Tetragonal Pb2ZnSeTe2 from first principles

Pb2ZnSeTe2 was modelled from Pb2CdSeTe2 (I4/mmm; itself made from PbTe by substitution) by replacing Cd by Zn.

The geometry is from r2SCAN (our DFT code, 500 eV cutoff) under symmetry constraints. Single-point runs followed with the hybrid HSE06 (our DFT code). Values from PBEsol (our DFT code) and the machine-learned potential PET-OMat-S follow a separate relaxation.

Computing times, on virtual CPUs of a shared AMD EPYC server
Method | k-points | One run
r2SCAN (our DFT code) | 8×8×8 | 61 s on 1 CPU
r2SCAN (VASP) | 8×8×8 | not given
PBEsol (our DFT code) | 8×8×8 | 43 s on 1 CPU
OFR2 (VASP) | 8×8×8 | not given
HISS (our DFT code) | 4×4×4 | 54 s on 2 CPUs
HSE06 (our DFT code) | 8×8×8 | 47 s on 12 CPUs
PET-OMat-S | n/a | under 1 s on 1 CPU
One run is the wall time to compute the 6-atom cell from scratch, at fixed geometry with those k-points, plus any analysis of its bands, orbitals and charges, which differs between methods.

A machine-learned potential finds that this structure, once disturbed, distorts and gains at least 96 meV per atom. Spin-orbit coupling is left out of the properties listed below, though the crystal holds Pb and Te. The density of states is a broadened average over interpolated bands, and can be 20% or more from the value at the Fermi level itself.

The crystal is tetragonal (I4/mmm). Its primitive cell in POSCAR format:
Pb2ZnSeTe2
1.0
0 -4.5764 0
-4.5764 0 0
2.2882 -2.2882 -8.9576
Se Zn Te Pb
1 1 2 2
Direct
0 0 0
0.5 0.5 0
0.6457 0.3543 0.7086
0.3543 0.6457 0.2914
0.8453 0.1547 0.3095
0.1547 0.8453 0.6905

Property | Method and value
Band gap (eV) | r2SCAN gives 0.21, HSE06 gives 0.48, PBEsol gives 0.00
Formation energy (eV/atom) | r2SCAN gives −0.401, PBEsol gives −0.260, PET-OMat-S gives −0.321
Volume per atom (Å³) | r2SCAN gives 31.27, PBEsol gives 29.58, PET-OMat-S gives 31.91
Bulk modulus (GPa) | PET-OMat-S gives 23
Density of states at E_F (states/eV per atom) | PBEsol gives 0.15
Highest phonon at Γ (cm⁻¹) | PBEsol gives 205, PET-OMat-S gives 210

At 0 K, PBEsol finds it unstable, with imaginary vibration at the zone centre (down to 118i cm⁻¹).